Computed properties of LaPtSb (P63/mmc)

This crystal was modelled from LaPtAs (P63/mmc) by replacing As by Sb.

How was it computed?
We optimised the atoms and lattice with plane-wave r2SCAN in our DFT code, keeping the symmetry. For comparison we relaxed it with PBEsol (our DFT code), the machine-learned potential SevenNet-0 and mBEEF (VASP).

Computing times, on virtual CPUs of a shared Intel Xeon server
Method | k-points | One run
r2SCAN (our DFT code) | 10×10×5 | 61 s on 1 CPU
PBEsol (our DFT code) | 10×10×5 | 32 s on 1 CPU
mBEEF (VASP) | 10×10×5 | not given
r2SCAN+SOC (our DFT code) | 10×10×5 | 57 s on 2 CPUs
HSE06 (VASP) | 6×6×3 | not given
SevenNet-0 | n/a | under 1 s on 1 CPU
One run is the wall time to compute the 6-atom cell from scratch, at fixed geometry with those k-points, plus any analysis of its bands, orbitals and charges, which differs between methods.

mBEEF is a meta-GGA that was fitted to molecules, solids and adsorption together.

Where are the atoms?
The crystal is hexagonal (P63/mmc). Its primitive cell in fractional coordinates:
a, b, c = 4.583, 4.583, 8.428 Å; α, β, γ = 90°, 90°, 120°
Sb 0.3333 0.6667 0.75
Sb 0.6667 0.3333 0.25
La 0 0 0
La 0 0 0.5
Pt 0.3333 0.6667 0.25
Pt 0.6667 0.3333 0.75

What does the calculation predict?
Property | r2SCAN | PBEsol | SevenNet-0 | mBEEF
Formation energy (eV/atom) | −1.336 | −1.164 | −1.194 | −1.359
Volume per atom (Å³) | 25.56 | 24.62 | 25.95 | 25.01
Bulk modulus (GPa) | n/a | 98 | 84 | n/a
Shear modulus (GPa) | n/a | 34 | 24 | n/a
Debye temperature from elasticity (K) | n/a | 210 | 178 | n/a
Highest TO phonon at Γ (cm⁻¹) | n/a | 189 | 181 | n/a

It has no band gap in r2SCAN.

What has been measured?
A sample of this composition has been made, with a cell that fits P63mc (Du et al., 2019).

What is known of its stability?
At 0 K, PBEsol finds it unstable, with imaginary vibration at the zone centre (down to 55i cm⁻¹).